Tetragonal VWGe from first principles

VWGe was derived from ZrTaGe (P4/nmm) by replacing Ta by W, then replacing Zr by V.

How was it computed?
Structure relaxed by r2SCAN in the program VASP. Also run on that structure: RPA@r2SCAN (VASP). Relaxed separately: PBEsol (VASP) and the machine-learned potential PET-OMat-S.

Computing times, on virtual CPUs of a shared AMD EPYC server
Method | k-points | One run
r2SCAN (VASP) | 9×9×5 | not given
r2SCAN (GPAW) | 9×9×5 | 2 min on 4 CPUs
PBEsol (VASP) | 9×9×5 | not given
mBEEF (VASP) | 9×9×5 | not given
RPA@r2SCAN (VASP) | n/a | not given
PET-OMat-S | n/a | under 1 s on 1 CPU
PBEsol+DMFT (w2dynamics) | 12×12×6 | not given
One run is the wall time to compute the 6-atom cell from scratch, at fixed geometry with those k-points, plus any analysis of its bands, orbitals and charges, which differs between methods. The RPA's time for a cell covers about twenty starts of its program, on the primitive cell and several k-meshes, which count as one run. DMFT's k-points and times are for primitive cells, which can have fewer atoms, and one run covers its bands and all the iterations of its loop.

A machine-learned potential finds that this structure, once disturbed, distorts and gains at least 84 meV per atom. The RPA's numerical error is about 5 meV per atom in a crystal with a clear gap and 15 in one without, or at times three times that, so it doesn't resolve smaller differences. The density of states is a broadened average over interpolated bands, and can be 20% or more from the value at the Fermi level itself.

Where are the atoms?
{"space_group": "P4/nmm (No. 129, origin choice 1)", "abc_angstrom": [3.676, 3.676, 6.794], "angles": [90, 90, 90], "sites": [["Ge", "2c", 0, 0.5, 0.2959], ["V", "2c", 0.5, 0, 0.3364], ["W", "2a", 0, 0, 0]]}

What does the calculation predict?
Formation energy (eV/atom): r2SCAN gives 0.025, PBEsol gives −0.006, RPA@r2SCAN gives −0.018, PET-OMat-S gives 0.029
Volume per atom (Å³): r2SCAN gives 15.30, PBEsol gives 15.06, PET-OMat-S gives 15.61
Density of states at E_F (states/eV per atom): r2SCAN gives 0.82, PBEsol gives 0.94

It has no band gap in r2SCAN, and the states at the Fermi level are mainly V d and W d. Dynamical mean-field theory (PBEsol+DMFT in w2dynamics; U = 4.9 eV and J = 0.64 eV on V d) describes the paramagnet at 600 K. Such results depend on U and J. The paramagnet is a Fermi liquid. It has a mass enhancement of 1.4 and no large unscreened d moment.

What is known of its stability?
At 0 K, PET-OMat-S finds it unstable against strain. In r2SCAN it is unstable against its elements.